Relaxed structures: Ti4AlC2O

In Ti4AlC2O, a fraction x of the C atoms was replaced by N. Every composition used one cell of 16 atoms with 4 of these sites, and the atoms and the lattice relaxed.

Ti4AlC2O (Amm2), relaxed in r2SCAN:
{"group": "Amm2", "cell": {"a": 12.016, "b": 3.018, "c": 5.229}, "sites": [["Al", "2a", 0, 0, 0.0002], ["C", "4c", 0.2861, 0, 0.6666], ["O", "2b", 0.5, 0, 0.3332], ["Ti", "4c", 0.1891, 0, 0.3333], ["Ti", "4c", 0.3823, 0, 0]]}

Ti4AlC2O (Amm2), relaxed in PBEsol:
{"group": "Amm2", "cell": {"a": 11.957, "b": 2.998, "c": 5.192}, "sites": [["Al", "2a", 0, 0, 0.9999], ["C", "4c", 0.2858, 0, 0.3333], ["O", "2b", 0.5, 0, 0.6668], ["Ti", "4c", 0.1895, 0, 0.6667], ["Ti", "4c", 0.383, 0, 0]]}

Ti8Al2C3NO2 (Cm), relaxed in PBEsol:
{"group": "Cm", "cell": {"a": 24.359, "b": 2.988, "c": 5.175, "beta": 102.26}, "sites": [["Al", "2a", 0.4993, 0.5, 0.0002], ["Al", "2a", 0.4998, 0, 0.4989], ["C", "2a", 0.1427, 0.5, 0.9761], ["C", "2a", 0.1429, 0, 0.4762], ["C", "2a", 0.3577, 0, 0.6912], ["N", "2a", 0.3569, 0.5, 0.1901], ["O", "2a", 0.2506, 0, 0.9181], ["O", "2a", 0.2514, 0.5, 0.4171], ["Ti", "2a", 0.0942, 0, 0.761], ["Ti", "2a", 0.0944, 0.5, 0.2611], ["Ti", "2a", 0.1916, 0.5, 0.6922], ["Ti", "2a", 0.1916, 0, 0.191], ["Ti", "2a", 0.3086, 0.5, 0.8067], ["Ti", "2a", 0.309, 0, 0.3112], ["Ti", "2a", 0.4042, 0, 0.074], ["Ti", "2a", 0.4051, 0.5, 0.5683]]}

Ti4AlCNO (Imm2), relaxed in PBEsol:
{"group": "Imm2", "cell": {"a": 2.979, "b": 23.71, "c": 5.157}, "sites": [["Al", "2a", 0, 0, 0.0017], ["Al", "2b", 0, 0.5, 0.9984], ["C", "4d", 0, 0.3577, 0.3335], ["N", "4d", 0, 0.1432, 0.3333], ["O", "4d", 0, 0.2493, 0.6664], ["Ti", "4d", 0, 0.0945, 0.6635], ["Ti", "4d", 0, 0.1917, 0.9977], ["Ti", "4d", 0, 0.3088, 0.0025], ["Ti", "4d", 0, 0.4044, 0.6696]]}

Ti8Al2CN3O2 (Cm), relaxed in PBEsol:
{"group": "Cm", "cell": {"a": 24.177, "b": 2.972, "c": 5.15, "beta": 102.29}, "sites": [["Al", "2a", 0.0004, 0, 0.9997], ["Al", "2a", 0.0008, 0.5, 0.5018], ["C", "2a", 0.3575, 0, 0.024], ["N", "2a", 0.1429, 0.5, 0.3096], ["N", "2a", 0.1429, 0, 0.8094], ["N", "2a", 0.3567, 0.5, 0.5236], ["O", "2a", 0.2488, 0, 0.5813], ["O", "2a", 0.2495, 0.5, 0.0835], ["Ti", "2a", 0.0959, 0, 0.4291], ["Ti", "2a", 0.0961, 0.5, 0.9293], ["Ti", "2a", 0.1909, 0.5, 0.6906], ["Ti", "2a", 0.191, 0, 0.1912], ["Ti", "2a", 0.3081, 0.5, 0.81], ["Ti", "2a", 0.3085, 0, 0.3064], ["Ti", "2a", 0.4047, 0, 0.7352], ["Ti", "2a", 0.4055, 0.5, 0.2419]]}

Ti4AlN2O (Amm2), relaxed in r2SCAN:
{"group": "Amm2", "cell": {"a": 11.837, "b": 2.983, "c": 5.171}, "sites": [["Al", "2a", 0, 0, 0.0002], ["N", "4c", 0.2864, 0, 0.6667], ["O", "2b", 0.5, 0, 0.3334], ["Ti", "4c", 0.1906, 0, 0.3335], ["Ti", "4c", 0.382, 0, 0.9997]]}

Ti4AlN2O (Amm2), relaxed in PBEsol:
{"group": "Amm2", "cell": {"a": 11.769, "b": 2.966, "c": 5.142}, "sites": [["Al", "2a", 0, 0, 0.0002], ["N", "4c", 0.2858, 0, 0.6667], ["O", "2b", 0.5, 0, 0.3334], ["Ti", "4c", 0.1915, 0, 0.3335], ["Ti", "4c", 0.3821, 0, 0.9997]]}
